Relaxed structures: In4SiGeS2Te4

Hydrostatic pressure was applied to In4SiGeS2Te4. The atoms and the lattice relaxed at each pressure.

In4SiGeS2Te4 (Amm2), relaxed in PBEsol:
{"group": "Amm2", "cell": {"a": 5.91, "b": 5.904, "c": 17.621}, "sites": [["Ge", "2b", 0.5, 0, 0.5177], ["In", "2a", 0, 0, 0.322], ["In", "2a", 0, 0, 0.6674], ["In", "2b", 0.5, 0, 0.1651], ["In", "2b", 0.5, 0, 0.8184], ["S", "2a", 0, 0, 0.153], ["S", "2b", 0.5, 0, 0.6606], ["Si", "2a", 0, 0, 0.0217], ["Te", "2a", 0, 0, 0.5011], ["Te", "2a", 0, 0, 0.8384], ["Te", "2b", 0.5, 0, 0.335], ["Te", "2b", 0.5, 0, 0.9996]]}

In4SiGeS2Te4 (Amm2), at 0.5 GPa, relaxed in PBEsol:
{"group": "Amm2", "cell": {"a": 5.89, "b": 5.883, "c": 17.542}, "sites": [["Ge", "2b", 0.5, 0, 0.5171], ["In", "2a", 0, 0, 0.3204], ["In", "2a", 0, 0, 0.6675], ["In", "2b", 0.5, 0, 0.1654], ["In", "2b", 0.5, 0, 0.8181], ["S", "2a", 0, 0, 0.1535], ["S", "2b", 0.5, 0, 0.6611], ["Si", "2a", 0, 0, 0.021], ["Te", "2a", 0, 0, 0.5008], ["Te", "2a", 0, 0, 0.8395], ["Te", "2b", 0.5, 0, 0.336], ["Te", "2b", 0.5, 0, 0.9995]]}

In4SiGeS2Te4 (Amm2), at 0.5 GPa, relaxed in r2SCAN (doubtful: this method may have relaxed the cell to another structure than the given one):
{"group": "Amm2", "cell": {"a": 5.945, "b": 5.957, "c": 18.223}, "sites": [["Ge", "2b", 0.5, 0, 0.4776], ["In", "2a", 0, 0, 0.3336], ["In", "2a", 0, 0, 0.662], ["In", "2b", 0.5, 0, 0.1735], ["In", "2b", 0.5, 0, 0.8383], ["S", "2a", 0, 0, 0.8531], ["S", "2b", 0.5, 0, 0.3442], ["Si", "2a", 0, 0, 0.9759], ["Te", "2a", 0, 0, 0.1692], ["Te", "2a", 0, 0, 0.4969], ["Te", "2b", 0.5, 0, 0.0002], ["Te", "2b", 0.5, 0, 0.6754]]}

In4SiGeS2Te4 (Amm2), at 1 GPa, relaxed in PBEsol:
{"group": "Amm2", "cell": {"a": 5.873, "b": 5.862, "c": 17.477}, "sites": [["Ge", "2b", 0.5, 0, 0.5165], ["In", "2a", 0, 0, 0.3195], ["In", "2a", 0, 0, 0.6677], ["In", "2b", 0.5, 0, 0.1656], ["In", "2b", 0.5, 0, 0.8179], ["S", "2a", 0, 0, 0.1539], ["S", "2b", 0.5, 0, 0.6615], ["Si", "2a", 0, 0, 0.0205], ["Te", "2a", 0, 0, 0.5006], ["Te", "2a", 0, 0, 0.8402], ["Te", "2b", 0.5, 0, 0.3368], ["Te", "2b", 0.5, 0, 0.9994]]}

In4SiGeS2Te4 (Amm2), at 1 GPa, relaxed in r2SCAN (doubtful: this method may have relaxed the cell to another structure than the given one):
{"group": "Amm2", "cell": {"a": 5.931, "b": 5.942, "c": 18.019}, "sites": [["Ge", "2b", 0.5, 0, 0.4786], ["In", "2a", 0, 0, 0.3332], ["In", "2a", 0, 0, 0.6653], ["In", "2b", 0.5, 0, 0.1764], ["In", "2b", 0.5, 0, 0.8376], ["S", "2a", 0, 0, 0.8516], ["S", "2b", 0.5, 0, 0.3428], ["Si", "2a", 0, 0, 0.9763], ["Te", "2a", 0, 0, 0.1675], ["Te", "2a", 0, 0, 0.4972], ["Te", "2b", 0.5, 0, 0.0003], ["Te", "2b", 0.5, 0, 0.6732]]}

In4SiGeS2Te4 (Amm2), at 1.5 GPa, relaxed in PBEsol:
{"group": "Amm2", "cell": {"a": 5.856, "b": 5.844, "c": 17.417}, "sites": [["Ge", "2b", 0.5, 0, 0.5161], ["In", "2a", 0, 0, 0.3189], ["In", "2a", 0, 0, 0.6678], ["In", "2b", 0.5, 0, 0.1657], ["In", "2b", 0.5, 0, 0.8179], ["S", "2a", 0, 0, 0.1541], ["S", "2b", 0.5, 0, 0.6618], ["Si", "2a", 0, 0, 0.02], ["Te", "2a", 0, 0, 0.5005], ["Te", "2a", 0, 0, 0.8407], ["Te", "2b", 0.5, 0, 0.3373], ["Te", "2b", 0.5, 0, 0.9993]]}

In4SiGeS2Te4 (Amm2), at 1.5 GPa, relaxed in r2SCAN (doubtful: this method may have relaxed the cell to another structure than the given one):
{"group": "Amm2", "cell": {"a": 5.916, "b": 5.924, "c": 17.862}, "sites": [["Ge", "2b", 0.5, 0, 0.4798], ["In", "2a", 0, 0, 0.3329], ["In", "2a", 0, 0, 0.6681], ["In", "2b", 0.5, 0, 0.1783], ["In", "2b", 0.5, 0, 0.8369], ["S", "2a", 0, 0, 0.8501], ["S", "2b", 0.5, 0, 0.3419], ["Si", "2a", 0, 0, 0.9767], ["Te", "2a", 0, 0, 0.1661], ["Te", "2a", 0, 0, 0.4977], ["Te", "2b", 0.5, 0, 0.0003], ["Te", "2b", 0.5, 0, 0.6712]]}
